Relaxed structures: In2B3N5

One point defect at a time was put into In2B3N5: N vacancy (site 4 of 5); N vacancy (site 5 of 5). The perfect cell has 30 atoms. Its lattice was held, and the atoms relaxed.

In2B3N5 (Cm), relaxed in r2SCAN (VASP):
{"group": "Cm", "cell": {"a": 10.591, "b": 2.804, "c": 7.849, "beta": 127.48}, "sites": [["B", "2a", 0.0217, 0, 0.9248], ["B", "2a", 0.2731, 0.5, 0.227], ["B", "2a", 0.422, 0, 0.594], ["In", "2a", 0.0892, 0.5, 0.3854], ["In", "2a", 0.2624, 0, 0.8873], ["N", "2a", 0.089, 0.5, 0.6543], ["N", "2a", 0.174, 0, 0.119], ["N", "2a", 0.3282, 0.5, 0.4632], ["N", "2a", 0.3982, 0.5, 0.1788], ["N", "2a", 0.4423, 0, 0.8161]]}

In2B3N5 (Cm), relaxed in PBEsol (VASP):
{"group": "Cm", "cell": {"a": 10.561, "b": 2.792, "c": 7.833, "beta": 127.37}, "sites": [["B", "2a", 0.0221, 0, 0.9247], ["B", "2a", 0.2725, 0.5, 0.2272], ["B", "2a", 0.421, 0, 0.5939], ["In", "2a", 0.0889, 0.5, 0.3845], ["In", "2a", 0.2627, 0, 0.8862], ["N", "2a", 0.0885, 0.5, 0.6533], ["N", "2a", 0.1744, 0, 0.1213], ["N", "2a", 0.3288, 0.5, 0.4644], ["N", "2a", 0.3973, 0.5, 0.178], ["N", "2a", 0.4437, 0, 0.8165]]}

A neutral N vacancy (site 4 of 5) in In2B3N5 (Cm), 30-atom cell, relaxed in r2SCAN (VASP):
29
Lattice="5.282 4.206 -0.3808 -5.282 4.206 0.3808 0.9663 4.206 6.1751" pbc="T T T"
N 1.4 5.608 0.632
N 1.322 2.741 0.676
N 3.444 4.126 0.859
N -3.96 4.269 1.057
N -1.839 2.884 1.24
B 1.921 4.18 1.298
B 1.921 7.036 1.298
B -3.8 5.608 1.757
In 4.471 5.608 2.069
In -0.745 4.328 2.431
In -0.745 6.888 2.431
N 1.483 4.187 2.777
N 1.483 7.029 2.777
N -3.802 5.608 3.208
B 1.87 5.608 3.532
B 1.93 8.357 3.59
N 3.356 5.608 3.784
N 3.424 8.366 3.867
B -3.352 7.065 3.971
N -1.858 7.056 4.247
N 1.166 5.608 5.004
N 1.225 8.375 5.022
N 1.225 11.253 5.022
In 4.29 6.949 5.209
In -1.083 5.608 5.595
B 1.555 6.987 5.642
In -0.992 8.473 5.59
B 1.53 9.814 5.689
B -3.727 8.435 6.022

A neutral N vacancy (site 4 of 5) in In2B3N5 (Cm), 30-atom cell, relaxed in PBEsol (VASP):
29
Lattice="5.2671 4.1875 -0.3763 -5.2671 4.1875 0.3763 0.9686 4.1875 6.1715" pbc="T T T"
N 1.39 5.583 0.65
N 1.313 2.735 0.691
N 3.427 4.106 0.854
N -3.954 4.245 1.067
N -1.84 2.873 1.23
B 1.905 4.16 1.299
B 1.905 7.006 1.299
B -3.783 5.583 1.761
In 4.466 5.583 2.06
In -0.742 4.305 2.421
In -0.742 6.861 2.421
N 1.479 4.168 2.785
N 1.479 6.999 2.785
N -3.779 5.583 3.218
B 1.855 5.583 3.531
B 1.918 8.331 3.59
N 3.349 5.583 3.771
N 3.418 8.332 3.859
B -3.349 7.023 3.966
N -1.849 7.022 4.235
N 1.181 5.583 5
N 1.237 8.343 5.024
N 1.237 11.198 5.024
In 4.285 6.92 5.2
In -1.066 5.583 5.584
B 1.563 6.958 5.638
In -0.982 8.434 5.576
B 1.536 9.771 5.686
B -3.704 8.396 6.015

A neutral N vacancy (site 5 of 5) in In2B3N5 (Cm), 30-atom cell, spin-polarized, relaxed in r2SCAN (VASP):
29
Lattice="5.282 4.206 -0.3808 -5.282 4.206 0.3808 0.9663 4.206 6.1751" pbc="T T T"
N 1.293 2.863 0.663
N 1.293 5.549 0.663
N 3.408 4.206 0.861
N -1.918 2.776 1.259
B 1.894 4.206 1.281
N -1.918 5.636 1.259
B 1.985 6.72 1.353
B -3.297 5.898 1.733
In 4.598 5.577 2.063
In -0.741 4.206 2.423
In -0.684 7.041 2.443
N 1.48 7.023 2.729
N 1.464 4.206 2.809
N -3.802 5.594 3.11
B 1.934 8.412 3.543
B 1.907 5.584 3.6
N 3.411 5.623 3.802
N 3.431 8.412 3.823
B -3.375 7.034 3.981
N -1.871 6.995 4.183
N 1.178 5.66 5.013
N 1.179 8.412 4.966
N 1.178 11.163 5.013
In 4.316 7.002 5.184
In -0.966 5.616 5.565
B 1.522 7.06 5.629
B 1.522 9.764 5.629
In -1.488 8.412 5.758
B -3.711 8.412 6.163

A neutral N vacancy (site 5 of 5) in In2B3N5 (Cm), 30-atom cell, spin-polarized, relaxed in PBEsol (VASP):
29
Lattice="5.2671 4.1875 -0.3763 -5.2671 4.1875 0.3763 0.9686 4.1875 6.1715" pbc="T T T"
N 1.276 2.848 0.683
N 1.276 5.527 0.683
N 3.389 4.187 0.844
N -1.926 2.776 1.247
N -1.926 5.599 1.247
B 1.877 4.187 1.288
B 1.953 6.723 1.346
B -3.314 5.84 1.722
In 4.587 5.558 2.037
In -0.747 4.187 2.434
In -0.68 7.005 2.413
N 1.467 4.187 2.816
N 1.477 6.987 2.755
N -3.79 5.575 3.131
B 1.899 5.562 3.593
B 1.905 8.375 3.553
N 3.41 5.602 3.781
N 3.404 8.375 3.836
B -3.368 7.001 3.97
N -1.857 6.96 4.157
N 1.209 5.606 5.033
N 1.166 8.375 4.978
N 1.209 11.144 5.033
In 4.309 6.971 5.178
In -0.958 5.591 5.555
B 1.524 7.02 5.637
B 1.524 9.73 5.637
In -1.384 8.375 5.701
B -3.653 8.375 6.157
